Crystal record: Mn6PtGe2O9 (Fm-3m)

The starting structure is that of In6PtGe2O9 (Fm-3m), with In replaced by Mn.

VASP relaxed the atoms and the lattice in PBE+U, with PBE PAW potentials (O, Mn_pv, Ge_d, Pt), a 520 eV cutoff, Gaussian smearing of 0.05 eV, U = 3.9 eV on Mn d and 4×4×4 k-points along the computed cell's own vectors. r2SCAN was run once at that geometry, with no U, from the same starting spins. The spins are collinear and spin–orbit coupling is left out, so no moment has an orbital part. An atom's moment is the part within a sphere round it, so the atoms' moments needn't add up to the cell's. In a test, such moments on V to Ni lay typically 0.2 to 0.4 μB from measured ordered moments. In a test, a search of spin orders like the one below ended with antiparallel spins for three in four known antiferromagnets, and with parallel ones for seven in eight ferromagnets.

Computing times, on virtual CPUs of a shared server
Method | k-points | Work | Runs | Total CPU time
PBE+U (VASP) | 4×4×4 | 1 cell of 18 atoms, relaxed | 6 | 85 min
r2SCAN (VASP) | 4×4×4 | 1 cell of 18 atoms, fixed geometry | 1 | 45 min
A total includes any relaxation, mostly from another method's geometry, and further runs for band edges, spin states, other properties or references, whose cells and meshes can differ.

The PBE+U formation energy is against the pure elements, each relaxed by the same method but with no U on Mn. It includes the fitted corrections of Wang et al. (2021) that the Materials Project uses: −0.687 eV for each O and −1.668 eV for each Mn. In a test on known compounds, such values lay typically 0.05 eV per atom from measured enthalpies, and over 0.18 in one case of ten. It doesn't show whether the crystal is stable against other compounds.

The crystal is cubic (Fm-3m). Its 18-atom cell in JSON:
{"lattice_angstrom": [[0.0, 5.0432, 5.0432], [5.0432, 0.0, 5.0432], [5.0432, 5.0432, 0.0]], "species": ["O", "O", "O", "O", "O", "O", "O", "O", "O", "Mn", "Mn", "Mn", "Mn", "Mn", "Mn", "Ge", "Ge", "Pt"], "fractional": [[0.5, 0.5, 0.5], [0.6487, 0.0538, 0.6487], [0.3513, 0.3513, 0.3513], [0.9462, 0.3513, 0.3513], [0.3513, 0.3513, 0.9462], [0.3513, 0.9462, 0.3513], [0.6487, 0.6487, 0.0538], [0.6487, 0.6487, 0.6487], [0.0538, 0.6487, 0.6487], [0.2841, 0.2841, 0.7159], [0.7159, 0.2841, 0.7159], [0.2841, 0.7159, 0.2841], [0.7159, 0.7159, 0.2841], [0.2841, 0.7159, 0.7159], [0.7159, 0.2841, 0.2841], [0.25, 0.25, 0.25], [0.75, 0.75, 0.75], [0.0, 0.0, 0.0]]}

Spin moments in μB, in the same order of atoms:
PBE+U: 0.00 0.01 −0.01 −0.01 0.02 −0.01 −0.02 0.01 0.01 4.56 4.56 −4.56 −4.56 4.56 −4.56 0.00 0.00 0.00
r2SCAN: 0.00 0.02 −0.02 −0.02 0.05 −0.02 −0.05 0.02 0.02 4.44 4.44 −4.44 −4.44 4.44 −4.44 0.00 0.00 0.00

Property | Method and value
Net spin moment of the 18-atom cell | PBE+U gives 0.00 μB, r2SCAN gives 0.00 μB
Formation energy | PBE+U gives −1.746 eV/atom
Volume | PBE+U gives 14.25 Å³ per atom

In PBE+U the state given has antiparallel spins that cancel, and a gap at the computed k-points. Its spins started with sizes of 5 μB on Mn. The crystal was first relaxed from a start with parallel spins, and two other patterns of signs were then tried at that geometry. The lower lay 32 meV per atom of Mn below the first state, so it was relaxed in its turn and is the one given. The first had parallel spins, with a net moment of 30.00 μB for this cell. An order that wasn't tried may lie lower. The relaxation kept the symmetry of the atoms and their starting spins. Any distortions of under 0.02 Å were then averaged out.